Magnetic moments of Ba2Fe3O5 (P2/m)

The starting structure is that of Sr2Cu3O5 (Cmmm), with Cu replaced by Fe, and Sr replaced by Ba.

Method
VASP relaxed the atoms and the lattice in PBE+U, with PBE PAW potentials (O, Fe_pv, Ba_sv_GW), a 520 eV cutoff, Gaussian smearing of 0.05 eV, U = 5.3 eV on Fe d and 4×4×2 k-points along the computed cell's own vectors. r2SCAN was run once at that geometry, with no U, from the same starting spins. The spins are collinear and spin–orbit coupling is left out, so no moment has an orbital part. An atom's moment is the part within a sphere round it, so the atoms' moments needn't add up to the cell's. In a test, such moments on V to Ni lay typically 0.2 to 0.4 μB from measured ordered moments. In a test, a search of spin orders like the one below ended with antiparallel spins for three in four known antiferromagnets, and with parallel ones for seven in eight ferromagnets.

Computing times, on virtual CPUs of a shared Intel Xeon server
Method | k-points | Work | Runs | Total CPU time
PBE+U (VASP) | 4×4×2 | 1 cell of 20 atoms, relaxed | 10 | 6.9 h
r2SCAN (VASP) | 4×4×2 | 1 cell of 20 atoms, fixed geometry | 1 | 56 min
A total includes any relaxation, mostly from another method's geometry, and further runs for band edges, spin states, other properties or references, whose cells and meshes can differ.

The relaxed crystal lies within 0.1 Å of the higher symmetry Cmmm. In a test of crystals so near a higher symmetry, about one in twenty had stopped over 1 meV per atom short of its minimum. The PBE+U formation energy is against the pure elements, each relaxed by the same method but with no U on Fe. It includes the fitted corrections of Wang et al. (2021) that the Materials Project uses: −0.687 eV for each O and −2.256 eV for each Fe. In a test on known compounds, such values lay typically 0.05 eV per atom from measured enthalpies, and over 0.18 in one case of ten. It doesn't show whether the crystal is stable against other compounds.

Structure
The crystal is monoclinic (P2/m). Its 20-atom cell in POSCAR format:
Ba2Fe3O5
1.0
4.1358 -0.002 3.856
-4.1358 0.002 3.856
2.0727 -10.1521 0
O Fe Ba
10 6 4
Direct
0.8521 0.1479 0.5943
0.6479 0.3521 0.4057
0.9498 0.0502 0.2001
0.5502 0.4498 0.7999
0.75 0.25 0
0.3521 0.6479 0.5943
0.1479 0.8521 0.4057
0.4498 0.5502 0.2001
0.0502 0.9498 0.7999
0.25 0.75 0
0.6001 0.3999 0.603
0.8999 0.1001 0.397
0 0 0
0.1001 0.8999 0.603
0.3999 0.6001 0.397
0.5 0.5 0
0.5517 0.9483 0.7948
0.4483 0.0517 0.2052
0.0517 0.4483 0.7948
0.9483 0.5517 0.2052

Spin moments in μB, in the same order of atoms:
PBE+U: −0.04 0.04 0.00 0.00 0.00 0.04 −0.04 0.00 0.00 0.00 3.69 −3.69 3.69 −3.69 3.69 −3.69 0.00 0.00 0.00 0.00
r2SCAN: −0.08 0.08 0.00 0.00 0.00 0.08 −0.08 0.00 0.00 0.00 3.56 −3.56 3.54 −3.56 3.56 −3.54 0.00 0.00 0.00 0.00

Results
Net spin moment of the 20-atom cell: PBE+U gives 0.00 μB, r2SCAN gives 0.00 μB
Formation energy: PBE+U gives −2.069 eV/atom
Volume: PBE+U gives 16.19 Å³ per atom

In PBE+U the state given has antiparallel spins that cancel, and a gap at the computed k-points. Its spins started with sizes of 5 μB on Fe. The cell was doubled to hold this order. The crystal was first relaxed from a start with parallel spins, and two other patterns of signs were then tried at that geometry. The lower lay 59 meV per atom of Fe below the first state, so it was relaxed in its turn and is the one given. The first had parallel spins, with a net moment of 24.00 μB for this cell. An order that wasn't tried may lie lower. The relaxation kept the symmetry of the atoms and their starting spins. Any distortions of under 0.02 Å were then averaged out. The crystal started in the space group Cmmm and ended in P2/m. That change may belong to this one state at 0 K, and need not be seen in a sample.